Relaxed structures: ZrTiSiGe

In ZrTiSiGe, every Ti atom was replaced by V, Hf or Ta. Each began in the structure of ZrTiSiGe, and the atoms and the lattice relaxed within its symmetry.

ZrTiSiGe (Pm), relaxed in PBEsol (VASP):
{"group": "Pm", "cell": {"a": 5.192, "b": 3.744, "c": 6.801, "beta": 90.92}, "sites": [["Ge", "1a", 0.5418, 0, 0.2868], ["Ge", "1b", 0.0576, 0.5, 0.6971], ["Si", "1a", 0.3432, 0, 0.8038], ["Si", "1b", 0.859, 0.5, 0.2131], ["Ti", "1a", 0.0696, 0, 0.4236], ["Ti", "1b", 0.326, 0.5, 0.0701], ["Zr", "1a", 0.8296, 0, 0.9311], ["Zr", "1b", 0.5673, 0.5, 0.5745]]}

ZrHfSiGe (Pm), relaxed in PBEsol (VASP):
{"group": "Pm", "cell": {"a": 5.287, "b": 3.82, "c": 6.935, "beta": 90.16}, "sites": [["Ge", "1a", 0.5528, 0, 0.2942], ["Ge", "1b", 0.0547, 0.5, 0.7039], ["Hf", "1a", 0.0701, 0, 0.4226], ["Hf", "1b", 0.3261, 0.5, 0.0715], ["Si", "1a", 0.3458, 0, 0.7965], ["Si", "1b", 0.8484, 0.5, 0.2054], ["Zr", "1a", 0.827, 0, 0.9299], ["Zr", "1b", 0.5691, 0.5, 0.576]]}

ZrHfSiGe (Pm), held on the lattice of ZrTiSiGe, relaxed in PBEsol (VASP):
{"group": "Pm", "cell": {"a": 5.192, "b": 3.744, "c": 6.802, "beta": 90.92}, "sites": [["Ge", "1a", 0.5553, 0, 0.294], ["Ge", "1b", 0.0549, 0.5, 0.7043], ["Hf", "1a", 0.0729, 0, 0.4223], ["Hf", "1b", 0.3242, 0.5, 0.0724], ["Si", "1a", 0.3447, 0, 0.796], ["Si", "1b", 0.8466, 0.5, 0.2055], ["Zr", "1a", 0.8268, 0, 0.9291], ["Zr", "1b", 0.5686, 0.5, 0.5764]]}
